Relaxed structures: MgYIn

The amount of Zn in MgYIn was varied, by putting it in place of one Mg atom in cells of 27 and 18 atoms. In each cell the atoms and the lattice relaxed.

MgYIn (P-62m), relaxed in r2SCAN:
{"group": "P-62m", "cell": {"a": 7.522, "c": 4.667}, "sites": [["In", "1a", 0, 0, 0], ["In", "2d", "1/3", "2/3", 0.5], ["Mg", "3g", 0, 0.2414, 0.5], ["Y", "3f", 0, 0.5661, 0]]}

MgYIn (P-62m), relaxed in PBEsol:
{"group": "P-62m", "cell": {"a": 7.445, "c": 4.625}, "sites": [["In", "1a", 0, 0, 0], ["In", "2d", "1/3", "2/3", 0.5], ["Mg", "3g", 0, 0.242, 0.5], ["Y", "3f", 0, 0.5659, 0]]}

MgYIn (P-62m), relaxed in r2SCAN+SOC:
{"group": "P-62m", "cell": {"a": 7.52, "c": 4.666}, "sites": [["In", "1a", 0, 0, 0], ["In", "2d", "1/3", "2/3", 0.5], ["Mg", "3g", 0, 0.2414, 0.5], ["Y", "3f", 0, 0.5662, 0]]}

MgYIn (P-62m), relaxed in HSE06:
{"group": "P-62m", "cell": {"a": 7.523, "c": 4.674}, "sites": [["In", "1a", 0, 0, 0], ["In", "2d", "1/3", "2/3", 0.5], ["Mg", "3g", 0, 0.2415, 0.5], ["Y", "3f", 0, 0.5643, 0]]}

MgYIn (P-62m), relaxed in HISS:
{"group": "P-62m", "cell": {"a": 7.519, "c": 4.673}, "sites": [["In", "1a", 0, 0, 0], ["In", "2d", "1/3", "2/3", 0.5], ["Mg", "3g", 0, 0.2414, 0.5], ["Y", "3f", 0, 0.5639, 0]]}

Zn substituting for Mg in MgYIn (P-62m), 11.1% Zn, relaxed in r2SCAN:
27
Lattice="7.5065 0.0373 4.6518 -3.7215 6.4459 4.6527 -3.7856 -6.4822 4.6518" pbc="T T T"
Mg -0.939 -1.508 2.322
Mg 1.775 0.059 2.322
Zn -0.929 1.609 2.325
Y -2.139 -3.675 4.65
Y 1.596 -2.764 4.641
Y 4.252 0.015 4.65
In -0.048 0.082 4.616
Y -2.077 3.597 4.634
Y -3.272 -0.039 4.657
Y 1.669 2.814 4.657
In -0.007 -4.31 6.971
In -3.761 -2.22 6.988
In 3.736 -2.149 6.971
Mg -0.916 -1.56 6.961
Mg 1.809 0.013 6.961
Mg -0.897 1.554 7.012
In -3.74 2.137 6.978
In 3.803 2.147 6.988
In 0.02 4.307 6.978
In 3.69 -6.392 9.332
Y 1.659 -2.873 9.336
Y -3.255 -0.029 9.305
In 0.022 -0.038 9.303
Y 1.652 2.805 9.305
Mg -0.907 -1.567 11.65
Mg 1.81 0.002 11.65
Mg -0.895 1.55 11.593

Zn substituting for Mg in MgYIn (P-62m), 11.1% Zn, relaxed in PBEsol:
27
Lattice="7.4355 0.0421 4.6061 -3.682 6.3773 4.6071 -3.7542 -6.4183 4.6061" pbc="T T T"
Mg -0.938 -1.492 2.3
Mg 1.762 0.066 2.3
Zn -0.917 1.588 2.3
Y -2.12 -3.64 4.605
Y 1.574 -2.727 4.595
Y -3.248 -0.045 4.613
Y 4.212 0.017 4.605
In -0.056 0.097 4.57
Y 1.663 2.79 4.613
Y -2.051 3.553 4.591
In -0.007 -4.266 6.901
In -3.728 -2.208 6.921
In 3.698 -2.127 6.901
Mg -0.913 -1.544 6.887
Mg 1.794 0.018 6.887
In -3.705 2.114 6.909
In 3.776 2.124 6.921
In 0.021 4.265 6.909
Mg -0.891 1.544 6.954
In 3.647 -6.317 9.241
Y 1.646 -2.852 9.242
Y -3.223 -0.031 9.212
In 0.027 -0.048 9.211
Y 1.639 2.776 9.212
Mg -0.901 -1.556 11.54
Mg 1.798 0.002 11.54
Mg -0.886 1.535 11.47

Zn substituting for Mg in MgYIn (P-62m), 11.1% Zn, relaxed in r2SCAN+SOC:
27
Lattice="7.5047 0.0367 4.6498 -3.7212 6.4452 4.6508 -3.7842 -6.4809 4.6498" pbc="T T T"
Mg -0.938 -1.508 2.321
Mg 1.775 0.059 2.321
Zn -0.929 1.609 2.324
Y -2.139 -3.676 4.648
Y 1.594 -2.762 4.639
Y 4.253 0.015 4.648
In -0.048 0.082 4.615
Y -2.077 3.598 4.632
Y -3.27 -0.038 4.655
Y 1.668 2.813 4.655
In -0.007 -4.31 6.968
In -3.76 -2.219 6.985
In 3.736 -2.149 6.968
Mg -0.915 -1.56 6.958
Mg 1.809 0.013 6.958
Mg -0.897 1.554 7.01
In -3.739 2.137 6.975
In 3.802 2.147 6.985
In 0.019 4.307 6.975
In 3.69 -6.391 9.328
Y 1.658 -2.872 9.332
Y -3.253 -0.028 9.301
In 0.023 -0.039 9.299
Y 1.651 2.803 9.301
Mg -0.907 -1.567 11.645
Mg 1.81 0.002 11.645
Mg -0.895 1.55 11.588

Zn substituting for Mg in MgYIn (P-62m), 11.1% Zn, relaxed in HSE06:
27
Lattice="7.5081 0.0339 4.6623 -3.7251 6.4521 4.663 -3.7834 -6.4853 4.6623" pbc="T T T"
Mg -0.94 -1.516 2.328
Mg 1.782 0.056 2.328
Zn -0.928 1.607 2.331
In -0.041 0.071 4.631
Y -2.076 3.595 4.647
Y -2.132 -3.667 4.663
Y 1.607 -2.783 4.653
Y -3.282 -0.035 4.664
Y 4.242 0.013 4.663
Y 1.671 2.825 4.664
In -0.005 -4.313 6.988
In -3.762 -2.214 7.002
In 3.738 -2.153 6.988
Mg -0.916 -1.562 6.979
Mg 1.811 0.012 6.979
Mg -0.899 1.557 7.024
In -3.742 2.139 6.994
In 3.799 2.151 7.002
In 0.018 4.31 6.994
Y -3.269 -0.026 9.326
In 0.019 -0.032 9.323
Y 1.657 2.818 9.326
In 3.697 -6.404 9.35
Y 1.661 -2.877 9.353
Mg -0.896 1.552 11.624
Mg -0.909 -1.568 11.673
Mg 1.812 0.004 11.673

Zn substituting for Mg in MgYIn (P-62m), 16.7% Zn, relaxed in r2SCAN:
{"group": "Amm2", "cell": {"a": 9.309, "b": 13.024, "c": 7.397}, "sites": [["In", "4c", 0.2464, 0, 0.9927], ["In", "4d", 0, 0.1648, 0.5058], ["In", "4e", 0.5, 0.1658, 0.5012], ["Mg", "2b", 0.5, 0, 0.7593], ["Mg", "4d", 0, 0.1199, 0.1149], ["Mg", "4e", 0.5, 0.1206, 0.1187], ["Y", "4c", 0.2464, 0, 0.4412], ["Y", "8f", 0.249, 0.2181, 0.785], ["Zn", "2a", 0, 0, 0.7517]]}

Zn substituting for Mg in MgYIn (P-62m), 16.7% Zn, relaxed in PBEsol:
{"group": "Amm2", "cell": {"a": 9.226, "b": 12.906, "c": 7.311}, "sites": [["In", "4c", 0.2463, 0, 0.9918], ["In", "4d", 0, 0.1642, 0.5062], ["In", "4e", 0.5, 0.1659, 0.5016], ["Mg", "2b", 0.5, 0, 0.7585], ["Mg", "4d", 0, 0.1204, 0.1144], ["Mg", "4e", 0.5, 0.1208, 0.1187], ["Y", "4c", 0.2467, 0, 0.4415], ["Y", "8f", 0.2488, 0.2183, 0.7852], ["Zn", "2a", 0, 0, 0.7523]]}

Zn substituting for Mg in MgYIn (P-62m), 16.7% Zn, relaxed in r2SCAN+SOC:
{"group": "Amm2", "cell": {"a": 9.305, "b": 13.021, "c": 7.396}, "sites": [["In", "4c", 0.2464, 0, 0.9928], ["In", "4d", 0, 0.1648, 0.5057], ["In", "4e", 0.5, 0.1658, 0.5012], ["Mg", "2b", 0.5, 0, 0.7592], ["Mg", "4d", 0, 0.1199, 0.1149], ["Mg", "4e", 0.5, 0.1206, 0.1187], ["Y", "4c", 0.2464, 0, 0.441], ["Y", "8f", 0.249, 0.218, 0.7851], ["Zn", "2a", 0, 0, 0.7517]]}

Zn substituting for Mg in MgYIn (P-62m), 16.7% Zn, relaxed in HSE06:
{"group": "Amm2", "cell": {"a": 9.324, "b": 13.028, "c": 7.41}, "sites": [["In", "4c", 0.2468, 0, 0.9935], ["In", "4d", 0, 0.1649, 0.5052], ["In", "4e", 0.5, 0.1659, 0.5012], ["Mg", "2b", 0.5, 0, 0.7592], ["Mg", "4d", 0, 0.1202, 0.1153], ["Mg", "4e", 0.5, 0.1208, 0.1188], ["Y", "4c", 0.2469, 0, 0.4422], ["Y", "8f", 0.2491, 0.2188, 0.7841], ["Zn", "2a", 0, 0, 0.7522]]}

Zn substituting for Mg in MgYIn (P-62m), 16.7% Zn, relaxed in HISS:
{"group": "Amm2", "cell": {"a": 9.321, "b": 13.018, "c": 7.403}, "sites": [["In", "4c", 0.2466, 0, 0.9931], ["In", "4d", 0, 0.1647, 0.5056], ["In", "4e", 0.5, 0.1658, 0.5011], ["Mg", "2b", 0.5, 0, 0.7594], ["Mg", "4d", 0, 0.1201, 0.1152], ["Mg", "4e", 0.5, 0.1207, 0.1185], ["Y", "4c", 0.2468, 0, 0.4426], ["Y", "8f", 0.2491, 0.219, 0.784], ["Zn", "2a", 0, 0, 0.7524]]}
